Relaxed structures: SrCoGa5

In SrCoGa5, one Ga atom in 20 (12-fold site) was replaced by Al or Ge. All runs used one cell of 28 atoms, in which the atoms and the lattice relaxed.

SrCoGa5 (P4/mmm), relaxed in HSEsol:
{"group": "P4/mmm", "cell": {"a": 4.236, "c": 6.923}, "sites": [["Co", "1b", 0, 0, 0.5], ["Ga", "1c", 0.5, 0.5, 0], ["Ga", "4i", 0, 0.5, 0.3179], ["Sr", "1a", 0, 0, 0]]}

Al substituting for Ga (12-fold site) in SrCoGa5 (P4/mmm), 1 in 20, relaxed in r2SCAN:
{"group": "I4/mmm", "cell": {"a": 8.595, "c": 13.963}, "sites": [["Al", "2a", 0, 0, 0], ["Co", "8f", 0.25, 0.25, 0.25], ["Ga", "2b", 0, 0, 0.5], ["Ga", "4c", 0, 0.5, 0], ["Ga", "16n", 0, 0.2468, 0.1577], ["Ga", "16n", 0, 0.2515, 0.3391], ["Sr", "8h", 0.2479, 0.2479, 0.5]]}

Al substituting for Ga (12-fold site) in SrCoGa5 (P4/mmm), 1 in 20, relaxed in PBEsol:
{"group": "I4/mmm", "cell": {"a": 8.518, "c": 13.872}, "sites": [["Al", "2b", 0, 0, 0.5], ["Co", "8f", 0.25, 0.25, 0.25], ["Ga", "2a", 0, 0, 0], ["Ga", "4c", 0, 0.5, 0], ["Ga", "16n", 0, 0.2471, 0.3429], ["Ga", "16n", 0, 0.2514, 0.1596], ["Sr", "8h", 0.2481, 0.2481, 0]]}

Al substituting for Ga (12-fold site) in SrCoGa5 (P4/mmm), 1 in 20, relaxed in r2SCAN+SOC:
{"group": "I4/mmm", "cell": {"a": 8.593, "c": 13.968}, "sites": [["Al", "2a", 0, 0, 0], ["Co", "8f", 0.25, 0.25, 0.25], ["Ga", "2b", 0, 0, 0.5], ["Ga", "4c", 0, 0.5, 0], ["Ga", "16n", 0, 0.2464, 0.1577], ["Ga", "16n", 0, 0.2517, 0.3392], ["Sr", "8h", 0.2479, 0.2479, 0.5]]}

Al substituting for Ga (12-fold site) in SrCoGa5 (P4/mmm), 1 in 20, relaxed in HSE06:
{"group": "I4/mmm", "cell": {"a": 8.584, "c": 14.001}, "sites": [["Al", "2b", 0, 0, 0.5], ["Co", "8f", 0.25, 0.25, 0.25], ["Ga", "2a", 0, 0, 0], ["Ga", "4c", 0, 0.5, 0], ["Ga", "16n", 0, 0.2471, 0.3422], ["Ga", "16n", 0, 0.2514, 0.1604], ["Sr", "8h", 0.2484, 0.2484, 0]]}

Al substituting for Ga (12-fold site) in SrCoGa5 (P4/mmm), 1 in 20, relaxed in HSEsol:
{"group": "I4/mmm", "cell": {"a": 8.481, "c": 13.814}, "sites": [["Al", "2b", 0, 0, 0.5], ["Co", "8f", 0.25, 0.25, 0.25], ["Ga", "2a", 0, 0, 0], ["Ga", "4c", 0, 0.5, 0], ["Ga", "16n", 0, 0.2473, 0.3425], ["Ga", "16n", 0, 0.2514, 0.1599], ["Sr", "8h", 0.2483, 0.2483, 0]]}

Ge substituting for Ga (12-fold site) in SrCoGa5 (P4/mmm), 1 in 20, relaxed in r2SCAN:
{"group": "I4/mmm", "cell": {"a": 8.573, "c": 14.025}, "sites": [["Co", "8f", 0.25, 0.25, 0.25], ["Ga", "2a", 0, 0, 0], ["Ga", "4c", 0, 0.5, 0], ["Ga", "16n", 0, 0.2481, 0.1586], ["Ga", "16n", 0, 0.2531, 0.3394], ["Ge", "2b", 0, 0, 0.5], ["Sr", "8h", 0.248, 0.248, 0.5]]}

Ge substituting for Ga (12-fold site) in SrCoGa5 (P4/mmm), 1 in 20, relaxed in PBEsol:
{"group": "I4/mmm", "cell": {"a": 8.5, "c": 13.915}, "sites": [["Co", "8f", 0.25, 0.25, 0.25], ["Ga", "2a", 0, 0, 0], ["Ga", "4c", 0, 0.5, 0], ["Ga", "16n", 0, 0.2484, 0.1577], ["Ga", "16n", 0, 0.2525, 0.3405], ["Ge", "2b", 0, 0, 0.5], ["Sr", "8h", 0.2481, 0.2481, 0.5]]}

Ge substituting for Ga (12-fold site) in SrCoGa5 (P4/mmm), 1 in 20, relaxed in r2SCAN+SOC:
{"group": "I4/mmm", "cell": {"a": 8.573, "c": 14.024}, "sites": [["Co", "8f", 0.25, 0.25, 0.25], ["Ga", "2a", 0, 0, 0], ["Ga", "4c", 0, 0.5, 0], ["Ga", "16n", 0, 0.248, 0.1586], ["Ga", "16n", 0, 0.2531, 0.3394], ["Ge", "2b", 0, 0, 0.5], ["Sr", "8h", 0.248, 0.248, 0.5]]}

Ge substituting for Ga (12-fold site) in SrCoGa5 (P4/mmm), 1 in 20, relaxed in HSE06:
{"group": "I4/mmm", "cell": {"a": 8.567, "c": 14.035}, "sites": [["Co", "8f", 0.25, 0.25, 0.25], ["Ga", "2a", 0, 0, 0], ["Ga", "4c", 0, 0.5, 0], ["Ga", "16n", 0, 0.2483, 0.1583], ["Ga", "16n", 0, 0.2526, 0.3397], ["Ge", "2b", 0, 0, 0.5], ["Sr", "8h", 0.2478, 0.2478, 0.5]]}

Ge substituting for Ga (12-fold site) in SrCoGa5 (P4/mmm), 1 in 20, relaxed in HSEsol:
{"group": "I4/mmm", "cell": {"a": 8.462, "c": 13.858}, "sites": [["Co", "8f", 0.25, 0.25, 0.25], ["Ga", "2a", 0, 0, 0], ["Ga", "4c", 0, 0.5, 0], ["Ga", "16n", 0, 0.2482, 0.1581], ["Ga", "16n", 0, 0.2528, 0.3401], ["Ge", "2b", 0, 0, 0.5], ["Sr", "8h", 0.248, 0.248, 0.5]]}
